Relaxed structures: HfSiO4

In HfSiO4, one Si atom in 4 was replaced by B or Al. All runs used one cell of 24 atoms, in which the atoms and the lattice relaxed.

HfSiO4 (F-43m), relaxed in PBEsol (GPAW):
{"group": "F-43m", "cell": {"a": 8.246}, "sites": [["Hf", "4d", 0.25, 0.25, 0.75], ["O", "16e", 0.1145, 0.1145, 0.6145], ["Si", "4b", 0, 0, 0.5]]}

B substituting for Si in HfSiO4 (F-43m), 1 in 4, spin-polarized, relaxed in PBEsol (GPAW):
{"group": "P-43m", "cell": {"a": 8.139}, "sites": [["B", "1b", 0.5, 0.5, 0.5], ["Hf", "4e", 0.2585, 0.2585, 0.7415], ["O", "4e", 0.3964, 0.3964, 0.6036], ["O", "12i", 0.1175, 0.1175, 0.6123], ["Si", "3d", 0, 0, 0.5]]}

Al substituting for Si in HfSiO4 (F-43m), 1 in 4, spin-polarized, relaxed in PBEsol (GPAW):
{"group": "P-43m", "cell": {"a": 8.319}, "sites": [["Al", "1b", 0.5, 0.5, 0.5], ["Hf", "4e", 0.2459, 0.2459, 0.7541], ["O", "4e", 0.3783, 0.3783, 0.6217], ["O", "12i", 0.1128, 0.1128, 0.6148], ["Si", "3d", 0, 0, 0.5]]}
